Relaxed structures: AlN

In AlN, one N atom in 36 was replaced by Cl or Br. All runs used one cell of 72 atoms, in which the atoms and the lattice relaxed.

AlN (P63mc), relaxed in r2SCAN+D3(BJ)-ATM (our DFT code):
{"group": "P6_3mc", "cell": {"a": 3.1, "c": 4.966}, "sites": [["Al", "2b", "1/3", "2/3", 0.9984], ["N", "2b", "1/3", "2/3", 0.6166]]}

Cl substituting for N in AlN (P63mc), 1 in 36, relaxed in r2SCAN (our DFT code):
{"group": "P3m1", "cell": {"a": 9.373, "c": 10.081}, "sites": [["Al", "1a", 0, 0, 0.5057], ["Al", "1a", 0, 0, 0.9546], ["Al", "1b", "1/3", "2/3", 0.5028], ["Al", "1b", "1/3", "2/3", 0.9967], ["Al", "1c", "2/3", "1/3", 0.0017], ["Al", "1c", "2/3", "1/3", 0.4998], ["Al", "3d", 0.1108, 0.5554, 0.7507], ["Al", "3d", 0.1142, 0.2285, 0.7476], ["Al", "3d", 0.1172, 0.5586, 0.2536], ["Al", "3d", 0.1393, 0.2786, 0.2677], ["Al", "3d", 0.4457, 0.2229, 0.2504], ["Al", "3d", 0.4459, 0.2229, 0.7513], ["Al", "6e", 0.3352, 0.0012, 0.9999], ["Al", "6e", 0.3359, 0.0018, 0.5039], ["Cl", "1a", 0, 0, 0.1913], ["N", "1a", 0, 0, 0.7004], ["N", "1b", "1/3", "2/3", 0.1824], ["N", "1b", "1/3", "2/3", 0.6925], ["N", "1c", "2/3", "1/3", 0.1917], ["N", "1c", "2/3", "1/3", 0.6894], ["N", "3d", 0.1098, 0.5549, 0.446], ["N", "3d", 0.1102, 0.5551, 0.9389], ["N", "3d", 0.1112, 0.2225, 0.4479], ["N", "3d", 0.1132, 0.2263, 0.9373], ["N", "3d", 0.4442, 0.2221, 0.4409], ["N", "3d", 0.4454, 0.2227, 0.9396], ["N", "6e", 0.3348, 0.0013, 0.6918], ["N", "6e", 0.3385, 0.0037, 0.1887]]}

Cl substituting for N in AlN (P63mc), 1 in 36, relaxed in PBEsol (our DFT code):
{"group": "P3m1", "cell": {"a": 9.395, "c": 10.089}, "sites": [["Al", "1a", 0, 0, 0.5067], ["Al", "1a", 0, 0, 0.9515], ["Al", "1b", "1/3", "2/3", 0.5021], ["Al", "1b", "1/3", "2/3", 0.9975], ["Al", "1c", "2/3", "1/3", 0.0018], ["Al", "1c", "2/3", "1/3", 0.4999], ["Al", "3d", 0.1109, 0.5555, 0.7508], ["Al", "3d", 0.1146, 0.2292, 0.7473], ["Al", "3d", 0.1158, 0.5579, 0.2531], ["Al", "3d", 0.1381, 0.2763, 0.2676], ["Al", "3d", 0.4457, 0.2229, 0.2505], ["Al", "3d", 0.446, 0.223, 0.7514], ["Al", "6e", 0.3351, 0.0011, 0.9998], ["Al", "6e", 0.3361, 0.0019, 0.5038], ["Cl", "1a", 0, 0, 0.1902], ["N", "1a", 0, 0, 0.702], ["N", "1b", "1/3", "2/3", 0.1844], ["N", "1b", "1/3", "2/3", 0.6921], ["N", "1c", "2/3", "1/3", 0.1919], ["N", "1c", "2/3", "1/3", 0.6895], ["N", "3d", 0.1101, 0.555, 0.4449], ["N", "3d", 0.1104, 0.5552, 0.9395], ["N", "3d", 0.1112, 0.2224, 0.4482], ["N", "3d", 0.1134, 0.2268, 0.9374], ["N", "3d", 0.4442, 0.2221, 0.4409], ["N", "3d", 0.4454, 0.2227, 0.9401], ["N", "6e", 0.3352, 0.0014, 0.6918], ["N", "6e", 0.3382, 0.0033, 0.189]]}

Cl substituting for N in AlN (P63mc), 1 in 36, relaxed in SG4 (VASP):
{"group": "P3m1", "cell": {"a": 9.373, "c": 10.064}, "sites": [["Al", "1a", 0, 0, 0.5071], ["Al", "1a", 0, 0, 0.9509], ["Al", "1b", "1/3", "2/3", 0.5019], ["Al", "1b", "1/3", "2/3", 0.9975], ["Al", "1c", "2/3", "1/3", 0.0018], ["Al", "1c", "2/3", "1/3", 0.4998], ["Al", "3d", 0.1109, 0.5555, 0.7507], ["Al", "3d", 0.1147, 0.2294, 0.7474], ["Al", "3d", 0.1157, 0.5578, 0.2531], ["Al", "3d", 0.1381, 0.2762, 0.2676], ["Al", "3d", 0.4458, 0.2229, 0.2505], ["Al", "3d", 0.446, 0.223, 0.7514], ["Al", "6e", 0.3351, 0.0011, 0.9997], ["Al", "6e", 0.3361, 0.0019, 0.5038], ["Cl", "1a", 0, 0, 0.19], ["N", "1a", 0, 0, 0.7024], ["N", "1b", "1/3", "2/3", 0.1844], ["N", "1b", "1/3", "2/3", 0.692], ["N", "1c", "2/3", "1/3", 0.1919], ["N", "1c", "2/3", "1/3", 0.6895], ["N", "3d", 0.11, 0.555, 0.4449], ["N", "3d", 0.1105, 0.5552, 0.9394], ["N", "3d", 0.1111, 0.2222, 0.4483], ["N", "3d", 0.1135, 0.227, 0.9375], ["N", "3d", 0.4442, 0.2221, 0.4409], ["N", "3d", 0.4454, 0.2227, 0.9401], ["N", "6e", 0.3352, 0.0014, 0.6918], ["N", "6e", 0.3382, 0.0033, 0.189]]}

Cl substituting for N in AlN (P63mc), 1 in 36, relaxed in r2SCAN+D3(BJ)-ATM (our DFT code):
{"group": "P3m1", "cell": {"a": 9.351, "c": 10.055}, "sites": [["Al", "1a", 0, 0, 0.5059], ["Al", "1a", 0, 0, 0.9546], ["Al", "1b", "1/3", "2/3", 0.5027], ["Al", "1b", "1/3", "2/3", 0.9966], ["Al", "1c", "2/3", "1/3", 0.0017], ["Al", "1c", "2/3", "1/3", 0.4998], ["Al", "3d", 0.1107, 0.5554, 0.7506], ["Al", "3d", 0.1143, 0.2286, 0.7476], ["Al", "3d", 0.1173, 0.5586, 0.2536], ["Al", "3d", 0.1393, 0.2786, 0.2677], ["Al", "3d", 0.4457, 0.2229, 0.2504], ["Al", "3d", 0.4459, 0.223, 0.7513], ["Al", "6e", 0.3352, 0.0012, 0.9999], ["Al", "6e", 0.3359, 0.0018, 0.5039], ["Cl", "1a", 0, 0, 0.1913], ["N", "1a", 0, 0, 0.7006], ["N", "1b", "1/3", "2/3", 0.1822], ["N", "1b", "1/3", "2/3", 0.6924], ["N", "1c", "2/3", "1/3", 0.1917], ["N", "1c", "2/3", "1/3", 0.6894], ["N", "3d", 0.1098, 0.5549, 0.4461], ["N", "3d", 0.1102, 0.5551, 0.9389], ["N", "3d", 0.1112, 0.2224, 0.448], ["N", "3d", 0.1132, 0.2264, 0.9374], ["N", "3d", 0.4442, 0.2221, 0.4409], ["N", "3d", 0.4454, 0.2227, 0.9396], ["N", "6e", 0.3349, 0.0014, 0.6918], ["N", "6e", 0.3386, 0.0037, 0.1886]]}

Cl substituting for N in AlN (P63mc), 1 in 36, relaxed in HSE06 (our DFT code):
{"group": "P3m1", "cell": {"a": 9.37, "c": 10.059}, "sites": [["Al", "1a", 0, 0, 0.5065], ["Al", "1a", 0, 0, 0.952], ["Al", "1b", "1/3", "2/3", 0.5022], ["Al", "1b", "1/3", "2/3", 0.9972], ["Al", "1c", "2/3", "1/3", 0.0016], ["Al", "1c", "2/3", "1/3", 0.4996], ["Al", "3d", 0.1109, 0.5554, 0.7506], ["Al", "3d", 0.1146, 0.2291, 0.7474], ["Al", "3d", 0.1165, 0.5582, 0.2533], ["Al", "3d", 0.1387, 0.2775, 0.2677], ["Al", "3d", 0.4457, 0.2228, 0.2503], ["Al", "3d", 0.446, 0.223, 0.7511], ["Al", "6e", 0.3352, 0.0012, 0.9998], ["Al", "6e", 0.336, 0.0018, 0.5037], ["Cl", "1a", 0, 0, 0.1908], ["N", "1a", 0, 0, 0.7022], ["N", "1b", "1/3", "2/3", 0.1834], ["N", "1b", "1/3", "2/3", 0.6923], ["N", "1c", "2/3", "1/3", 0.1919], ["N", "1c", "2/3", "1/3", 0.6894], ["N", "3d", 0.1098, 0.5549, 0.4457], ["N", "3d", 0.1103, 0.5552, 0.9392], ["N", "3d", 0.1112, 0.2224, 0.4482], ["N", "3d", 0.1133, 0.2265, 0.9373], ["N", "3d", 0.4442, 0.2221, 0.441], ["N", "3d", 0.4454, 0.2227, 0.9397], ["N", "6e", 0.335, 0.0013, 0.6918], ["N", "6e", 0.3382, 0.0034, 0.189]]}

Cl substituting for N in AlN (P63mc), 1 in 36, relaxed in r2SCANh (our DFT code):
{"group": "P3m1", "cell": {"a": 9.355, "c": 10.056}, "sites": [["Al", "1a", 0, 0, 0.506], ["Al", "1a", 0, 0, 0.9537], ["Al", "1b", "1/3", "2/3", 0.5027], ["Al", "1b", "1/3", "2/3", 0.9967], ["Al", "1c", "2/3", "1/3", 0.0017], ["Al", "1c", "2/3", "1/3", 0.4997], ["Al", "3d", 0.1108, 0.5554, 0.7506], ["Al", "3d", 0.1144, 0.2287, 0.7476], ["Al", "3d", 0.1172, 0.5586, 0.2536], ["Al", "3d", 0.1392, 0.2785, 0.2677], ["Al", "3d", 0.4457, 0.2228, 0.2503], ["Al", "3d", 0.4459, 0.223, 0.7512], ["Al", "6e", 0.3352, 0.0013, 0.9999], ["Al", "6e", 0.3359, 0.0018, 0.5038], ["Cl", "1a", 0, 0, 0.1912], ["N", "1a", 0, 0, 0.7011], ["N", "1b", "1/3", "2/3", 0.1824], ["N", "1b", "1/3", "2/3", 0.6925], ["N", "1c", "2/3", "1/3", 0.1918], ["N", "1c", "2/3", "1/3", 0.6894], ["N", "3d", 0.1098, 0.5549, 0.4461], ["N", "3d", 0.1102, 0.5551, 0.9389], ["N", "3d", 0.1112, 0.2224, 0.448], ["N", "3d", 0.1132, 0.2264, 0.9373], ["N", "3d", 0.4442, 0.2221, 0.441], ["N", "3d", 0.4454, 0.2227, 0.9396], ["N", "6e", 0.3349, 0.0013, 0.6918], ["N", "6e", 0.3385, 0.0037, 0.1887]]}

Br substituting for N in AlN (P63mc), 1 in 36, relaxed in r2SCAN (our DFT code):
{"group": "P3m1", "cell": {"a": 9.388, "c": 10.09}, "sites": [["Al", "1a", 0, 0, 0.5065], ["Al", "1a", 0, 0, 0.9425], ["Al", "1b", "1/3", "2/3", 0.5028], ["Al", "1b", "1/3", "2/3", 0.9968], ["Al", "1c", "2/3", "1/3", 0.0021], ["Al", "1c", "2/3", "1/3", 0.4999], ["Al", "3d", 0.1108, 0.5554, 0.751], ["Al", "3d", 0.1155, 0.231, 0.7463], ["Al", "3d", 0.1169, 0.5585, 0.2535], ["Al", "3d", 0.1415, 0.2831, 0.2697], ["Al", "3d", 0.4457, 0.2229, 0.2503], ["Al", "3d", 0.4461, 0.2231, 0.7517], ["Al", "6e", 0.3349, 0.0009, 0.9999], ["Al", "6e", 0.3366, 0.0022, 0.5042], ["Br", "1a", 0, 0, 0.189], ["N", "1a", 0, 0, 0.704], ["N", "1b", "1/3", "2/3", 0.1825], ["N", "1b", "1/3", "2/3", 0.6926], ["N", "1c", "2/3", "1/3", 0.1919], ["N", "1c", "2/3", "1/3", 0.6897], ["N", "3d", 0.1098, 0.5549, 0.4461], ["N", "3d", 0.1103, 0.5552, 0.9391], ["N", "3d", 0.1117, 0.2233, 0.45], ["N", "3d", 0.1139, 0.2278, 0.9352], ["N", "3d", 0.4443, 0.2221, 0.441], ["N", "3d", 0.4453, 0.2226, 0.94], ["N", "6e", 0.3358, 0.0018, 0.6917], ["N", "6e", 0.3393, 0.0034, 0.1889]]}

Br substituting for N in AlN (P63mc), 1 in 36, relaxed in PBEsol (our DFT code):
{"group": "P3m1", "cell": {"a": 9.41, "c": 10.098}, "sites": [["Al", "1a", 0, 0, 0.5073], ["Al", "1a", 0, 0, 0.9401], ["Al", "1b", "1/3", "2/3", 0.5021], ["Al", "1b", "1/3", "2/3", 0.9976], ["Al", "1c", "2/3", "1/3", 0.0021], ["Al", "1c", "2/3", "1/3", 0.4999], ["Al", "3d", 0.1109, 0.5555, 0.7512], ["Al", "3d", 0.1156, 0.5578, 0.2529], ["Al", "3d", 0.1158, 0.2317, 0.7459], ["Al", "3d", 0.1407, 0.2814, 0.2699], ["Al", "3d", 0.4457, 0.2228, 0.2503], ["Al", "3d", 0.4462, 0.2231, 0.7518], ["Al", "6e", 0.3347, 0.0007, 0.9998], ["Al", "6e", 0.3369, 0.0023, 0.5041], ["Br", "1a", 0, 0, 0.1877], ["N", "1a", 0, 0, 0.7053], ["N", "1b", "1/3", "2/3", 0.1845], ["N", "1b", "1/3", "2/3", 0.6923], ["N", "1c", "2/3", "1/3", 0.1921], ["N", "1c", "2/3", "1/3", 0.6898], ["N", "3d", 0.11, 0.555, 0.445], ["N", "3d", 0.1105, 0.5553, 0.9396], ["N", "3d", 0.1116, 0.2232, 0.4504], ["N", "3d", 0.1141, 0.2282, 0.9352], ["N", "3d", 0.4444, 0.2222, 0.4409], ["N", "3d", 0.4452, 0.2226, 0.9404], ["N", "6e", 0.3361, 0.0019, 0.6917], ["N", "6e", 0.3389, 0.0031, 0.1891]]}

Br substituting for N in AlN (P63mc), 1 in 36, relaxed in SG4 (VASP):
{"group": "P3m1", "cell": {"a": 9.388, "c": 10.073}, "sites": [["Al", "1a", 0, 0, 0.5077], ["Al", "1a", 0, 0, 0.9398], ["Al", "1b", "1/3", "2/3", 0.5019], ["Al", "1b", "1/3", "2/3", 0.9974], ["Al", "1c", "2/3", "1/3", 0.0021], ["Al", "1c", "2/3", "1/3", 0.4998], ["Al", "3d", 0.1109, 0.5554, 0.7511], ["Al", "3d", 0.1156, 0.5578, 0.2529], ["Al", "3d", 0.1159, 0.2318, 0.7459], ["Al", "3d", 0.1407, 0.2814, 0.2701], ["Al", "3d", 0.4457, 0.2229, 0.2503], ["Al", "3d", 0.4463, 0.2232, 0.7519], ["Al", "6e", 0.3346, 0.0007, 0.9997], ["Al", "6e", 0.3369, 0.0024, 0.5041], ["Br", "1a", 0, 0, 0.1876], ["N", "1a", 0, 0, 0.7053], ["N", "1b", "1/3", "2/3", 0.1843], ["N", "1b", "1/3", "2/3", 0.6921], ["N", "1c", "2/3", "1/3", 0.1921], ["N", "1c", "2/3", "1/3", 0.6897], ["N", "3d", 0.11, 0.555, 0.445], ["N", "3d", 0.1105, 0.5552, 0.9396], ["N", "3d", 0.1115, 0.223, 0.4507], ["N", "3d", 0.1141, 0.2283, 0.9352], ["N", "3d", 0.4443, 0.2222, 0.4408], ["N", "3d", 0.4453, 0.2226, 0.9405], ["N", "6e", 0.3362, 0.002, 0.6918], ["N", "6e", 0.3389, 0.0032, 0.1891]]}

Br substituting for N in AlN (P63mc), 1 in 36, relaxed in r2SCAN+D3(BJ)-ATM (our DFT code):
{"group": "P3m1", "cell": {"a": 9.367, "c": 10.065}, "sites": [["Al", "1a", 0, 0, 0.5067], ["Al", "1a", 0, 0, 0.9431], ["Al", "1b", "1/3", "2/3", 0.5028], ["Al", "1b", "1/3", "2/3", 0.9967], ["Al", "1c", "2/3", "1/3", 0.0021], ["Al", "1c", "2/3", "1/3", 0.4999], ["Al", "3d", 0.1107, 0.5554, 0.7509], ["Al", "3d", 0.1155, 0.231, 0.7463], ["Al", "3d", 0.117, 0.5585, 0.2534], ["Al", "3d", 0.1416, 0.2832, 0.2698], ["Al", "3d", 0.4457, 0.2229, 0.2502], ["Al", "3d", 0.4462, 0.2231, 0.7517], ["Al", "6e", 0.3349, 0.0008, 0.9999], ["Al", "6e", 0.3366, 0.0022, 0.5042], ["Br", "1a", 0, 0, 0.1892], ["N", "1a", 0, 0, 0.7037], ["N", "1b", "1/3", "2/3", 0.1823], ["N", "1b", "1/3", "2/3", 0.6926], ["N", "1c", "2/3", "1/3", 0.1919], ["N", "1c", "2/3", "1/3", 0.6897], ["N", "3d", 0.1098, 0.5549, 0.4461], ["N", "3d", 0.1103, 0.5551, 0.939], ["N", "3d", 0.1116, 0.2233, 0.4501], ["N", "3d", 0.1139, 0.2278, 0.9352], ["N", "3d", 0.4443, 0.2221, 0.441], ["N", "3d", 0.4453, 0.2227, 0.9401], ["N", "6e", 0.3358, 0.0019, 0.6917], ["N", "6e", 0.3393, 0.0035, 0.1889]]}

Br substituting for N in AlN (P63mc), 1 in 36, relaxed in HSE06 (our DFT code):
{"group": "P3m1", "cell": {"a": 9.385, "c": 10.068}, "sites": [["Al", "1a", 0, 0, 0.5071], ["Al", "1a", 0, 0, 0.9408], ["Al", "1b", "1/3", "2/3", 0.5022], ["Al", "1b", "1/3", "2/3", 0.9973], ["Al", "1c", "2/3", "1/3", 0.002], ["Al", "1c", "2/3", "1/3", 0.4997], ["Al", "3d", 0.1109, 0.5554, 0.751], ["Al", "3d", 0.1158, 0.2315, 0.7461], ["Al", "3d", 0.1162, 0.5581, 0.2531], ["Al", "3d", 0.141, 0.2821, 0.2698], ["Al", "3d", 0.4457, 0.2228, 0.2502], ["Al", "3d", 0.4462, 0.2231, 0.7516], ["Al", "6e", 0.3348, 0.0009, 0.9998], ["Al", "6e", 0.3367, 0.0022, 0.5041], ["Br", "1a", 0, 0, 0.1884], ["N", "1a", 0, 0, 0.7053], ["N", "1b", "1/3", "2/3", 0.1836], ["N", "1b", "1/3", "2/3", 0.6924], ["N", "1c", "2/3", "1/3", 0.1921], ["N", "1c", "2/3", "1/3", 0.6897], ["N", "3d", 0.1098, 0.5549, 0.4458], ["N", "3d", 0.1104, 0.5552, 0.9394], ["N", "3d", 0.1116, 0.2233, 0.4503], ["N", "3d", 0.1139, 0.2279, 0.9352], ["N", "3d", 0.4443, 0.2221, 0.4411], ["N", "3d", 0.4453, 0.2227, 0.9401], ["N", "6e", 0.3359, 0.0018, 0.6918], ["N", "6e", 0.3389, 0.0032, 0.1892]]}

Br substituting for N in AlN (P63mc), 1 in 36, relaxed in r2SCANh (our DFT code):
{"group": "P3m1", "cell": {"a": 9.371, "c": 10.065}, "sites": [["Al", "1a", 0, 0, 0.5067], ["Al", "1a", 0, 0, 0.9422], ["Al", "1b", "1/3", "2/3", 0.5027], ["Al", "1b", "1/3", "2/3", 0.9968], ["Al", "1c", "2/3", "1/3", 0.002], ["Al", "1c", "2/3", "1/3", 0.4998], ["Al", "3d", 0.1108, 0.5554, 0.751], ["Al", "3d", 0.1156, 0.2312, 0.7463], ["Al", "3d", 0.1169, 0.5585, 0.2534], ["Al", "3d", 0.1415, 0.2829, 0.2697], ["Al", "3d", 0.4457, 0.2229, 0.2502], ["Al", "3d", 0.4462, 0.2231, 0.7516], ["Al", "6e", 0.3349, 0.0009, 0.9999], ["Al", "6e", 0.3366, 0.0021, 0.5042], ["Br", "1a", 0, 0, 0.1889], ["N", "1a", 0, 0, 0.7043], ["N", "1b", "1/3", "2/3", 0.1825], ["N", "1b", "1/3", "2/3", 0.6926], ["N", "1c", "2/3", "1/3", 0.1919], ["N", "1c", "2/3", "1/3", 0.6897], ["N", "3d", 0.1098, 0.5549, 0.4462], ["N", "3d", 0.1103, 0.5551, 0.9391], ["N", "3d", 0.1116, 0.2233, 0.4501], ["N", "3d", 0.1139, 0.2278, 0.9351], ["N", "3d", 0.4443, 0.2221, 0.441], ["N", "3d", 0.4453, 0.2227, 0.94], ["N", "6e", 0.3358, 0.0018, 0.6917], ["N", "6e", 0.3392, 0.0034, 0.189]]}
